Relaxed structures: Si7C

In Si7C, one C atom in 8 was replaced by B or N. All runs used one cell of 64 atoms, in which the atoms and the lattice relaxed.

B substituting for C in Si7C (I-42m), 1 in 8, relaxed in r2SCAN:
{"group": "I-42m", "cell": {"a": 10.366, "c": 20.573}, "sites": [["B", "2a", 0, 0, 0], ["C", "2b", 0, 0, 0.5], ["C", "4c", 0, 0.5, 0], ["C", "8i", 0.2496, 0.2496, 0.7504], ["Si", "4d", 0, 0.5, 0.25], ["Si", "4e", 0, 0, 0.2501], ["Si", "8i", 0.1062, 0.1062, 0.5564], ["Si", "8i", 0.1107, 0.1107, 0.0582], ["Si", "8i", 0.1426, 0.1426, 0.8072], ["Si", "8i", 0.1434, 0.1434, 0.3068], ["Si", "8i", 0.2485, 0.2485, 0.5006], ["Si", "16j", 0.0001, 0.2498, 0.3752], ["Si", "16j", 0.0017, 0.252, 0.1259], ["Si", "16j", 0.1067, 0.3928, 0.9434], ["Si", "16j", 0.1415, 0.3561, 0.6941]]}

B substituting for C in Si7C (I-42m), 1 in 8, relaxed in PBEsol:
{"group": "I-42m", "cell": {"a": 10.344, "c": 20.514}, "sites": [["B", "2a", 0, 0, 0], ["C", "2b", 0, 0, 0.5], ["C", "4c", 0, 0.5, 0], ["C", "8i", 0.2495, 0.2495, 0.7505], ["Si", "4d", 0, 0.5, 0.25], ["Si", "4e", 0, 0, 0.2501], ["Si", "8i", 0.1057, 0.1057, 0.5563], ["Si", "8i", 0.1103, 0.1103, 0.0581], ["Si", "8i", 0.143, 0.143, 0.8072], ["Si", "8i", 0.1438, 0.1438, 0.3067], ["Si", "8i", 0.2485, 0.2485, 0.5006], ["Si", "16j", 0, 0.2498, 0.3753], ["Si", "16j", 0.0019, 0.2521, 0.126], ["Si", "16j", 0.1061, 0.3932, 0.9435], ["Si", "16j", 0.1419, 0.3555, 0.6943]]}

N substituting for C in Si7C (I-42m), 1 in 8, relaxed in r2SCAN:
{"group": "I-42m", "cell": {"a": 10.37, "c": 20.378}, "sites": [["C", "2b", 0, 0, 0.5], ["C", "4c", 0, 0.5, 0], ["C", "8i", 0.2497, 0.2497, 0.2497], ["N", "2a", 0, 0, 0], ["Si", "4d", 0, 0.5, 0.25], ["Si", "4e", 0, 0, 0.2501], ["Si", "8i", 0.1065, 0.1065, 0.5568], ["Si", "8i", 0.1072, 0.1072, 0.0563], ["Si", "8i", 0.1432, 0.1432, 0.3066], ["Si", "8i", 0.1435, 0.1435, 0.8063], ["Si", "8i", 0.2498, 0.2498, 0.9997], ["Si", "16j", 0.0001, 0.25, 0.6251], ["Si", "16j", 0.0013, 0.2495, 0.8755], ["Si", "16j", 0.1063, 0.3931, 0.4434], ["Si", "16j", 0.1431, 0.3559, 0.1929]]}

N substituting for C in Si7C (I-42m), 1 in 8, relaxed in PBEsol:
{"group": "I-42m", "cell": {"a": 10.354, "c": 20.293}, "sites": [["C", "2b", 0, 0, 0.5], ["C", "4c", 0, 0.5, 0], ["C", "8i", 0.2496, 0.2496, 0.2496], ["N", "2a", 0, 0, 0], ["Si", "4d", 0, 0.5, 0.25], ["Si", "4e", 0, 0, 0.2502], ["Si", "8i", 0.106, 0.106, 0.5567], ["Si", "8i", 0.1065, 0.1065, 0.0562], ["Si", "8i", 0.1438, 0.1438, 0.3065], ["Si", "8i", 0.144, 0.144, 0.806], ["Si", "8i", 0.2498, 0.2498, 0.9996], ["Si", "16j", 0, 0.25, 0.6251], ["Si", "16j", 0.0017, 0.2494, 0.8755], ["Si", "16j", 0.1057, 0.3935, 0.4436], ["Si", "16j", 0.1435, 0.3552, 0.1929]]}
